Monoclinic Ge6S5Se from first principles

This crystal was modelled from Pb6S5Se (C2/m; itself made from PbS by substitution) by replacing Pb by Ge.

Structure relaxed by PBE in the program GPAW. Relaxed separately: the machine-learned potential SevenNet-0.

Computing times, on virtual CPUs of a shared server
Method | k-points | One run
PBE (GPAW) | 7×7×5 | 5.7 min on 4 CPUs
r2SCAN (VASP) | 7×7×5 | not given
SevenNet-0 | n/a | under 1 s on 1 CPU
One run is the wall time to compute the 12-atom cell from scratch, at fixed geometry with those k-points, plus any analysis of its bands, orbitals and charges, which differs between methods.

A machine-learned potential finds that this structure, once disturbed, distorts and gains at least 37 meV per atom. The formation energy's elemental references include the S8 molecule.

data_Ge6S5Se
_symmetry_space_group_name_H-M 'C2/m'
_symmetry_Int_Tables_number 12
_cell_length_a 12.219
_cell_length_b 5.471
_cell_length_c 7.731
_cell_angle_alpha 90
_cell_angle_beta 108.44
_cell_angle_gamma 90
loop_
_atom_site_label
_atom_site_fract_x
_atom_site_fract_y
_atom_site_fract_z
S1 0.1648 0 0.8333
S2 0 0.5 0
S3 0.1669 0 0.3325
Se1 0 0.5 0.5
Ge1 0 0 0
Ge2 0.3296 0 0.6695
Ge3 0 0 0.5
Ge4 0.3306 0 0.1603

Property | Method and value
Formation energy (eV/atom) | PBE gives −0.219, SevenNet-0 gives −0.154
Volume per atom (Å³) | PBE gives 20.43, SevenNet-0 gives 20.94

It has no band gap in PBE.

At 0 K, SevenNet-0 finds it unstable, with imaginary vibration at the zone centre (down to 184i cm⁻¹).